Relaxed structures: SrNi2Ge2

Films of SrNi2Ge2 with (101) faces were cut to different thicknesses. Each has the bulk's composition, and bare surfaces. Indices refer to the conventional cell of the ordered crystal (I4/mmm). The in-plane lattice was held at the bulk's, and all atoms relaxed.

The (101) surface of SrNi2Ge2 (I4/mmm), 3.8 Å film, relaxed in PBEsol (VASP):
5
Lattice="4.1318 0 0 -2.0659 5.4853 0 0 0 15.7585" pbc="T T F"
Ge 2.066 0.941 6.314
Ni 0 1.264 7.16
Sr 2.066 3.929 7.879
Ni 2.066 1.109 8.598
Ge 0 1.432 9.445

The (101) surface of SrNi2Ge2 (I4/mmm), 7.7 Å film, relaxed in PBEsol (VASP):
10
Lattice="4.1318 0 0 -2.0659 5.4853 0 0 0 19.5861" pbc="T T F"
Ge 2.066 0.884 6.524
Ni 0 1.426 7.268
Sr 2.066 3.94 7.564
Ni 2.066 0.88 8.89
Ge 0 1.913 9.48
Ge 0 4.389 10.106
Ni 2.066 5.422 10.696
Sr 2.066 2.362 12.022
Ni 0 4.877 12.318
Ge 2.066 5.418 13.062

The (101) surface of SrNi2Ge2 (I4/mmm), 11.5 Å film, relaxed in PBEsol (VASP):
15
Lattice="4.1318 0 0 -2.0659 5.4853 0 0 0 23.4136" pbc="T T F"
Ge 2.066 0.856 6.477
Ni 0 1.361 7.201
Sr 2.066 3.914 7.644
Ni 2.066 0.834 8.833
Ge 0 1.894 9.396
Ge 0 4.454 10.283
Ni 0 0.003 10.77
Sr 2.066 2.373 11.707
Ni 0 4.743 12.644
Ge 0 0.292 13.13
Ge 0 2.852 14.018
Ni 2.066 3.912 14.581
Sr 2.066 0.832 15.77
Ni 0 3.385 16.212
Ge 2.066 3.89 16.937
